Co4ZnGe3 (R3)

This crystal was modelled from Co4GaGe3 (R3) by replacing Ga by Zn.

How was it computed?
PBEsol: plane-wave DFT (Quantum ESPRESSO), gave the structure
MACE-MPA-0: machine-learned potential, relaxed for itself
r2SCAN: meta-GGA DFT (VASP), at the PBEsol geometry

Computing times, on virtual CPUs of a shared Intel Xeon server
Method | k-points | One run
PBEsol (Quantum ESPRESSO) | 8×8×8 | 3 min on 16 CPUs
r2SCAN (VASP) | 8×8×8 | not given
MACE-MPA-0 | n/a | under 1 s on 1 CPU
One run is the wall time to compute the 8-atom cell from scratch, at fixed geometry with those k-points, plus any analysis of its bands, orbitals and charges, which differs between methods.

The density of states is a broadened average over interpolated bands, and can be 20% or more from the value at the Fermi level itself. The spins were started parallel, and another order may lie lower.

What does the calculation predict?
Property | PBEsol | MACE-MPA-0 | r2SCAN
Formation energy (eV/atom) | −0.208 | −0.167 | n/a
Spin moment per atom (μB) | 0.25 | n/a | 0.29
Volume per atom (Å³) | 11.86 | 12.43 | n/a
Bulk modulus (GPa) | n/a | 165 | n/a
Density of states at E_F (states/eV per atom) | 0.65 | n/a | 0.29

It has no band gap in PBEsol, and the states at the Fermi level are mainly Co d.

What is known of its stability?
At 0 K, MACE-MPA-0 finds no imaginary vibration in a supercell of 64 atoms.

Where are the atoms?
The crystal is trigonal (R3). Its primitive cell in extended XYZ format, in Å:
8
Lattice="3.2562 -0.0227 3.1944 0.0909 -4.5606 0 3.2562 -0.0227 -3.1944" pbc="T T T"
Co 4.276 -2.982 0
Co 1.671 -3.936 0.731
Co 3.983 -0.621 1.602
Co 3.258 -1.66 -2.334
Zn 2.274 -1.586 0
Ge 4.869 -0.8 -0.606
Ge 2.741 -3.85 -1.541
Ge 3.342 -2.989 2.147